Monoclinic Li4Ba3SrP4 from first principles

Li4Ba3SrP4 was built from LiBaP (P63/mmc) by replacing 25% of the Ba by Sr in an ordered pattern.

How was it computed?
PBEsol: plane-wave DFT (VASP), gave the structure
PET-OMAD-S: machine-learned potential, relaxed for itself

Computing times, on virtual CPUs of a shared Intel Xeon server
Method | k-points | One run
PBEsol (VASP) | 5×5×5 | 5.1 min on 2 CPUs
PET-OMAD-S | n/a | under 1 s on 1 CPU
One run is the wall time to compute the 12-atom cell from scratch, at fixed geometry with those k-points, plus any analysis of its bands, orbitals and charges, which differs between methods.

The formation energy's elemental references include orthorhombic P. The thermal expansion is from quasi-harmonic theory to first order, for the perfect crystal. Against 85 measured crystals, PBEsol's mean coefficient was typically 8% off in insulators and 12% in metals, mostly too low, and one time in ten a quarter off or more. The phonons were computed in supercells, with k-meshes of their own. The learned potential's expansion is only a rough guide: typically 10% off PBEsol's, and at times a third or more.

Where are the atoms?
The crystal is monoclinic (C2/m). Its primitive cell in extended XYZ format, in Å:
12
Lattice="2.2221 3.8488 0 6.6707 -3.8513 0.0016 -4.4479 0.0022 -8.3797" pbc="T T T"
Li 2.232 -1.288 -6.382
Li -0.018 2.576 -6.373
Li 4.462 -2.576 -2.005
Li 2.213 1.288 -1.996
P 2.2 -1.27 -2.058
P 6.695 -1.3 -2.019
P -2.25 1.299 -6.36
P 2.244 1.27 -6.32
Sr 0 0 0
Ba 4.446 -0.001 0.001
Ba 4.436 0.005 -4.201
Ba 0.009 -0.005 -4.178

What does the calculation predict?
Property | Method and value
Band gap (eV) | PBEsol gives 0.91
Formation energy (eV/atom) | PBEsol gives −0.958, PET-OMAD-S gives −0.941
Volume per atom (Å³) | PBEsol gives 23.90, PET-OMAD-S gives 23.99
Mean linear thermal expansion coefficient at 300 K (10⁻⁶/K) | PBEsol gives 13.9, PET-OMAD-S gives 17.5

In PBEsol the gap is indirect; the valence edge is mainly P p; the conduction edge is mainly Ba d.

What is known of its stability?
At 0 K, PBEsol finds no imaginary vibration at the zone centre. Its PBEsol energy of mixing from LiBaP and LiSrP in the P63/mmc structure is +5 meV/atom.